Relaxed structures: CCl2F2

Hydrostatic pressure was applied to CCl2F2. The atoms and the lattice relaxed at each pressure.

CCl2F2 (Fdd2), relaxed in r2SCAN+D3(BJ) (our DFT code):
{"group": "Fdd2", "cell": {"a": 10.26, "b": 14.961, "c": 5.09}, "sites": [["C", "8a", 0, 0, 0.9971], ["Cl", "16b", 0.1173, 0.215, 0.4412], ["F", "16b", 0.038, 0.0671, 0.8423]]}

CCl2F2 (Fdd2), relaxed in rVV10 (our DFT code):
{"group": "Fdd2", "cell": {"a": 10.049, "b": 14.735, "c": 5.098}, "sites": [["C", "8a", 0, 0, 0.9983], ["Cl", "16b", 0.113, 0.2144, 0.4427], ["F", "16b", 0.0391, 0.0693, 0.8401]]}

CCl2F2 (Fdd2), relaxed in r2SCAN+D3(BJ)-ATM (our DFT code):
{"group": "Fdd2", "cell": {"a": 10.298, "b": 15.004, "c": 5.089}, "sites": [["C", "8a", 0, 0, 0.003], ["Cl", "16b", 0.1177, 0.2848, 0.0588], ["F", "16b", 0.0377, 0.433, 0.6578]]}

CCl2F2 (Fdd2), relaxed in HSE06+D3(BJ) (our DFT code):
{"group": "Fdd2", "cell": {"a": 10.48, "b": 15.305, "c": 5.132}, "sites": [["C", "8a", 0, 0, 0.003], ["Cl", "16b", 0.121, 0.2844, 0.0611], ["F", "16b", 0.0373, 0.4348, 0.6554]]}

CCl2F2 (Fdd2), relaxed in LDA (SIESTA) (doubtful: it relaxed to a cell whose proportions differ from the given one's by over 8%):
{"group": "Fdd2", "cell": {"a": 9.271, "b": 13.375, "c": 4.959}, "sites": [["C", "8a", 0, 0, 0.999], ["Cl", "16b", 0.1033, 0.2122, 0.4462], ["F", "16b", 0.0419, 0.0759, 0.8363]]}

CCl2F2 (Fdd2), at 1.5 GPa, relaxed in r2SCAN+D3(BJ) (our DFT code):
{"group": "Fdd2", "cell": {"a": 9.792, "b": 14.24, "c": 4.945}, "sites": [["C", "8a", 0, 0, 0.003], ["Cl", "16b", 0.1108, 0.2852, 0.0537], ["F", "16b", 0.0382, 0.4292, 0.6628]]}

CCl2F2 (Fdd2), at 1.5 GPa, relaxed in rVV10 (our DFT code):
{"group": "Fdd2", "cell": {"a": 9.697, "b": 14.163, "c": 4.977}, "sites": [["C", "8a", 0, 0, 0.9984], ["Cl", "16b", 0.1081, 0.2145, 0.447], ["F", "16b", 0.0392, 0.0724, 0.8359]]}

CCl2F2 (Fdd2), at 1.5 GPa, relaxed in r2SCAN+D3(BJ)-ATM (our DFT code):
{"group": "Fdd2", "cell": {"a": 9.812, "b": 14.266, "c": 4.946}, "sites": [["C", "8a", 0, 0, 0.997], ["Cl", "16b", 0.1111, 0.2149, 0.4463], ["F", "16b", 0.0381, 0.0707, 0.8373]]}

CCl2F2 (Fdd2), at 1.5 GPa, relaxed in HSE06+D3(BJ) (our DFT code):
{"group": "Fdd2", "cell": {"a": 9.93, "b": 14.436, "c": 4.93}, "sites": [["C", "8a", 0, 0, 0.0033], ["Cl", "16b", 0.1136, 0.2846, 0.0541], ["F", "16b", 0.0375, 0.4305, 0.6623]]}

CCl2F2 (Fdd2), at 3 GPa, relaxed in r2SCAN+D3(BJ) (our DFT code):
{"group": "Fdd2", "cell": {"a": 9.533, "b": 13.862, "c": 4.893}, "sites": [["C", "8a", 0, 0, 0.0029], ["Cl", "16b", 0.1074, 0.2855, 0.0519], ["F", "16b", 0.0388, 0.4272, 0.6646]]}

CCl2F2 (Fdd2), at 3 GPa, relaxed in rVV10 (our DFT code):
{"group": "Fdd2", "cell": {"a": 9.466, "b": 13.812, "c": 4.936}, "sites": [["C", "8a", 0, 0, 0.0014], ["Cl", "16b", 0.105, 0.286, 0.0517], ["F", "16b", 0.0398, 0.4258, 0.6656]]}

CCl2F2 (Fdd2), at 3 GPa, relaxed in r2SCAN+D3(BJ)-ATM (our DFT code):
{"group": "Fdd2", "cell": {"a": 9.549, "b": 13.883, "c": 4.892}, "sites": [["C", "8a", 0, 0, 0.9971], ["Cl", "16b", 0.1076, 0.2146, 0.4481], ["F", "16b", 0.0386, 0.0727, 0.8353]]}

CCl2F2 (Fdd2), at 3 GPa, relaxed in HSE06+D3(BJ) (our DFT code):
{"group": "Fdd2", "cell": {"a": 9.651, "b": 14.024, "c": 4.855}, "sites": [["C", "8a", 0, 0, 0.9967], ["Cl", "16b", 0.1098, 0.2152, 0.4486], ["F", "16b", 0.0379, 0.0716, 0.8351]]}

CCl2F2 (Fdd2), at 6 GPa, relaxed in r2SCAN+D3(BJ) (our DFT code):
{"group": "Fdd2", "cell": {"a": 9.187, "b": 13.359, "c": 4.856}, "sites": [["C", "8a", 0, 0, 0.0024], ["Cl", "16b", 0.1028, 0.2863, 0.0509], ["F", "16b", 0.0397, 0.4245, 0.6659]]}

CCl2F2 (Fdd2), at 6 GPa, relaxed in rVV10 (our DFT code):
{"group": "Fdd2", "cell": {"a": 9.14, "b": 13.317, "c": 4.913}, "sites": [["C", "8a", 0, 0, 0.0006], ["Cl", "16b", 0.1007, 0.2871, 0.0515], ["F", "16b", 0.041, 0.4232, 0.6662]]}

CCl2F2 (Fdd2), at 6 GPa, relaxed in r2SCAN+D3(BJ)-ATM (our DFT code):
{"group": "Fdd2", "cell": {"a": 9.205, "b": 13.382, "c": 4.849}, "sites": [["C", "8a", 0, 0, 0.9975], ["Cl", "16b", 0.103, 0.2139, 0.4494], ["F", "16b", 0.0395, 0.0754, 0.8338]]}

CCl2F2 (Fdd2), at 6 GPa, relaxed in HSE06+D3(BJ) (our DFT code):
{"group": "Fdd2", "cell": {"a": 9.291, "b": 13.502, "c": 4.791}, "sites": [["C", "8a", 0, 0, 0.0031], ["Cl", "16b", 0.105, 0.2853, 0.0492], ["F", "16b", 0.0386, 0.4256, 0.6673]]}

CCl2F2 (Fdd2), at 6 GPa, relaxed in LDA (SIESTA) (doubtful: it relaxed to a cell whose proportions differ from the given one's by over 8%):
{"group": "Fdd2", "cell": {"a": 8.696, "b": 12.544, "c": 4.954}, "sites": [["C", "8a", 0, 0, 0.0009], ["Cl", "16b", 0.0948, 0.2097, 0.4446], ["F", "16b", 0.0446, 0.0805, 0.8369]]}
